Relaxed structures: La4YSe5

Films of La4YSe5 with (001) faces were cut to different thicknesses. Each has the bulk's composition, and bare surfaces. The in-plane lattice was held at the bulk's, and all atoms relaxed.

La4YSe5 (I4/m), relaxed in PBEsol:
{"group": "I4/m", "cell": {"a": 9.407, "c": 5.969}, "sites": [["La", "8h", 0.0964, 0.6976, 0.5], ["Se", "2b", 0, 0, 0.5], ["Se", "8h", 0.099, 0.7106, 0], ["Y", "2a", 0, 0, 0]]}

The (001) surface of La4YSe5 (I4/m), 6.0 Å film, relaxed in r2SCAN:
20
Lattice="9.5402 0 0 0 9.5402 0 0 0 15.9846" pbc="T T F"
Se 5.715 2.028 6.244
Se 2.028 3.825 6.244
Se 7.512 5.715 6.244
Se 3.825 7.512 6.244
Se 0 0 6.306
La 2.898 0.926 6.709
La 8.614 2.898 6.709
La 0.926 6.642 6.709
La 6.642 8.614 6.709
Y 4.77 4.77 6.819
Y 0 0 9.166
La 5.696 1.872 9.276
La 1.872 3.844 9.276
La 7.668 5.696 9.276
La 3.844 7.668 9.276
Se 2.742 0.945 9.741
Se 8.595 2.742 9.741
Se 4.77 4.77 9.678
Se 0.945 6.798 9.741
Se 6.798 8.595 9.741

The (001) surface of La4YSe5 (I4/m), 6.0 Å film, relaxed in PBEsol:
20
Lattice="9.4067 0 0 0 9.4067 0 0 0 15.9846" pbc="T T F"
Se 0 0 6.317
Se 5.633 1.989 6.281
Se 1.989 3.774 6.281
Se 7.417 5.633 6.281
Se 3.774 7.417 6.281
La 2.85 0.916 6.711
La 8.491 2.85 6.711
La 0.916 6.557 6.711
La 6.557 8.491 6.711
Y 4.703 4.703 6.834
Y 0 0 9.15
La 5.619 1.853 9.274
La 1.853 3.788 9.274
La 7.554 5.619 9.274
La 3.788 7.554 9.274
Se 2.714 0.93 9.704
Se 8.477 2.714 9.704
Se 4.703 4.703 9.667
Se 0.93 6.693 9.704
Se 6.693 8.477 9.704

The (001) surface of La4YSe5 (I4/m), 9.0 Å film, relaxed in r2SCAN:
30
Lattice="9.5402 0 0 0 9.5402 0 0 0 18.9691" pbc="T T F"
Se 5.713 2.017 6.273
Se 2.017 3.827 6.273
Se 7.523 5.713 6.273
Se 3.827 7.523 6.273
Se 0 0 6.411
La 2.893 0.93 6.626
La 8.61 2.893 6.626
La 0.93 6.647 6.626
La 6.647 8.61 6.626
Y 4.77 4.77 6.761
Y 0 0 9.485
Se 2.744 0.944 9.485
La 5.675 1.883 9.485
Se 8.596 2.744 9.485
La 1.883 3.865 9.485
Se 4.77 4.77 9.485
La 7.658 5.675 9.485
Se 0.944 6.796 9.485
La 3.865 7.658 9.485
Se 6.796 8.596 9.485
Y 4.77 4.77 12.209
La 2.893 0.93 12.343
La 8.61 2.893 12.343
La 0.93 6.647 12.343
La 6.647 8.61 12.343
Se 0 0 12.558
Se 5.713 2.017 12.697
Se 2.017 3.827 12.697
Se 7.523 5.713 12.697
Se 3.827 7.523 12.697

The (001) surface of La4YSe5 (I4/m), 9.0 Å film, relaxed in PBEsol:
30
Lattice="9.4067 0 0 0 9.4067 0 0 0 18.9691" pbc="T T F"
Se 5.633 1.982 6.326
Se 1.982 3.774 6.326
Se 7.425 5.633 6.326
Se 3.774 7.425 6.326
Se 0 0 6.456
La 2.847 0.918 6.654
La 8.489 2.847 6.654
La 0.918 6.56 6.654
La 6.56 8.489 6.654
Y 4.703 4.703 6.788
Y 0 0 9.485
Se 2.722 0.927 9.485
La 5.607 1.866 9.485
Se 8.48 2.722 9.485
La 1.866 3.8 9.485
Se 4.703 4.703 9.485
La 7.541 5.607 9.485
Se 0.927 6.685 9.485
La 3.8 7.541 9.485
Se 6.685 8.48 9.485
Y 4.703 4.703 12.181
La 2.847 0.918 12.315
La 8.489 2.847 12.315
La 0.918 6.56 12.315
La 6.56 8.489 12.315
Se 0 0 12.513
Se 5.633 1.982 12.643
Se 1.982 3.774 12.643
Se 7.425 5.633 12.643
Se 3.774 7.425 12.643

The (001) surface of La4YSe5 (I4/m), 11.9 Å film, relaxed in r2SCAN:
40
Lattice="9.5402 0 0 0 9.5402 0 0 0 21.9537" pbc="T T F"
Se 5.732 2.036 6.225
Se 2.036 3.808 6.225
Se 7.504 5.732 6.225
Se 3.808 7.504 6.225
Se 0 0 6.453
La 2.926 0.919 6.608
La 8.622 2.926 6.608
La 0.919 6.615 6.608
La 6.615 8.622 6.608
Y 4.77 4.77 6.737
Y 0 0 9.414
La 5.675 1.868 9.357
La 1.868 3.865 9.357
La 7.672 5.675 9.357
La 3.865 7.672 9.357
Se 2.74 0.951 9.545
Se 8.589 2.74 9.545
Se 0.951 6.8 9.545
Se 6.8 8.589 9.545
Se 4.77 4.77 9.553
Se 0 0 12.401
Se 5.721 2.03 12.409
Se 2.03 3.819 12.409
Se 7.51 5.721 12.409
Se 3.819 7.51 12.409
Y 4.77 4.77 12.539
La 2.902 0.905 12.597
La 8.635 2.902 12.597
La 0.905 6.638 12.597
La 6.638 8.635 12.597
Y 0 0 15.217
La 5.689 1.845 15.346
La 1.845 3.851 15.346
La 7.696 5.689 15.346
La 3.851 7.696 15.346
Se 4.77 4.77 15.501
Se 2.734 0.962 15.729
Se 8.578 2.734 15.729
Se 0.962 6.806 15.729
Se 6.806 8.578 15.729

The (001) surface of La4YSe5 (I4/m), 11.9 Å film, relaxed in PBEsol:
40
Lattice="9.4067 0 0 0 9.4067 0 0 0 21.9537" pbc="T T F"
Se 5.64 1.992 6.313
Se 1.992 3.766 6.313
Se 7.414 5.64 6.313
Se 3.766 7.414 6.313
Se 0 0 6.483
La 2.862 0.913 6.656
La 8.493 2.862 6.656
La 0.913 6.545 6.656
La 6.545 8.493 6.656
Y 4.703 4.703 6.809
Y 0 0 9.423
La 5.606 1.856 9.407
La 1.856 3.8 9.407
La 7.551 5.606 9.407
La 3.8 7.551 9.407
Se 2.719 0.933 9.55
Se 8.473 2.719 9.55
Se 0.933 6.688 9.55
Se 6.688 8.473 9.55
Se 4.703 4.703 9.594
Se 0 0 12.36
Se 5.637 1.985 12.404
Se 1.985 3.77 12.404
Se 7.422 5.637 12.404
Se 3.77 7.422 12.404
La 2.847 0.903 12.546
La 8.504 2.847 12.546
Y 4.703 4.703 12.531
La 0.903 6.559 12.546
La 6.559 8.504 12.546
Y 0 0 15.144
La 5.617 1.841 15.298
La 1.841 3.79 15.298
La 7.565 5.617 15.298
La 3.79 7.565 15.298
Se 4.703 4.703 15.471
Se 2.711 0.937 15.641
Se 8.47 2.711 15.641
Se 0.937 6.696 15.641
Se 6.696 8.47 15.641
